Relaxed structures: Cd2SSe

Shear strain was applied to Cd2SSe between [11-20] and [1-100]. The strain is the decrease of the right angle between them, in hundredths of a radian. Only the atoms relaxed in the strained cells.

Cd2SSe (P3m1), +1.12% shear strain between [11-20] and [1-100], relaxed in r2SCAN (VASP):
8
Lattice="2.1478 3.6963 0 2.1065 -3.6724 0 0 0 -13.8606" pbc="T T T"
S 2.119 1.241 -11.305
Cd 4.251 0.024 -10.536
Se 0.016 -0.001 -7.873
Cd 2.138 1.239 -6.925
Se 2.12 1.241 -4.268
Cd 4.253 0.024 -3.318
S 0.012 0 -0.768
Cd 2.134 1.24 0.001

Cd2SSe (P3m1), +1.12% shear strain between [11-20] and [1-100], relaxed in PBEsol (VASP):
8
Lattice="2.1287 3.6635 0 2.0879 -3.6399 0 0 0 -13.7612" pbc="T T T"
Cd 2.114 1.229 -13.759
S 2.103 1.229 -11.224
Cd 4.216 0.024 -10.463
Se 0.014 0 -7.82
Cd 2.117 1.229 -6.873
Se 2.103 1.229 -4.239
Cd 0 0 -3.289
S 0.01 0 -0.762

Cd2SSe (P3m1), +2.25% shear strain between [11-20] and [1-100], relaxed in r2SCAN (VASP):
8
Lattice="2.1686 3.7083 0 2.0857 -3.6604 0 0 0 -13.8606" pbc="T T T"
S 2.112 1.254 -11.305
Cd 4.249 0.05 -10.536
Se 0.032 -0.002 -7.872
Cd 2.148 1.25 -6.925
Se 2.114 1.254 -4.268
Cd 2.085 -3.659 -3.318
S 0.023 -0.002 -0.768
Cd 2.141 1.25 0.001

Cd2SSe (P3m1), +2.25% shear strain between [11-20] and [1-100], relaxed in PBEsol (VASP):
8
Lattice="2.1494 3.6754 0 2.0672 -3.628 0 0 0 -13.7612" pbc="T T T"
Cd 2.123 1.241 -13.759
S 2.093 1.242 -11.225
Cd 4.211 0.048 -10.463
Se 0.032 -0.001 -7.82
Cd 2.129 1.241 -6.873
Se 2.095 1.241 -4.239
Cd 4.215 0.048 -3.289
S 0.024 -0.001 -0.762

Cd2SSe (P3m1), +3.38% shear strain between [11-20] and [1-100], relaxed in r2SCAN (VASP):
8
Lattice="2.1894 3.7203 0 2.0649 -3.6484 0 0 0 -13.8606" pbc="T T T"
S 2.105 1.267 -11.305
Cd 4.246 0.074 -10.536
Se 0.048 -0.003 -7.873
Cd 2.157 1.261 -6.925
Se 2.108 1.267 -4.268
Cd 2.064 -3.646 -3.318
S 0.035 -0.002 -0.768
Cd 2.148 1.262 0.001

Cd2SSe (P3m1), +3.38% shear strain between [11-20] and [1-100], relaxed in PBEsol (VASP):
8
Lattice="2.17 3.6873 0 2.0466 -3.6161 0 0 0 -13.7612" pbc="T T T"
Cd 2.131 1.252 -13.759
S 2.085 1.254 -11.225
Cd 4.207 0.072 -10.462
Se 0.048 -0.002 -7.82
Cd 2.139 1.252 -6.873
Se 2.088 1.255 -4.24
Cd 4.214 0.072 -3.289
S 0.036 -0.002 -0.762
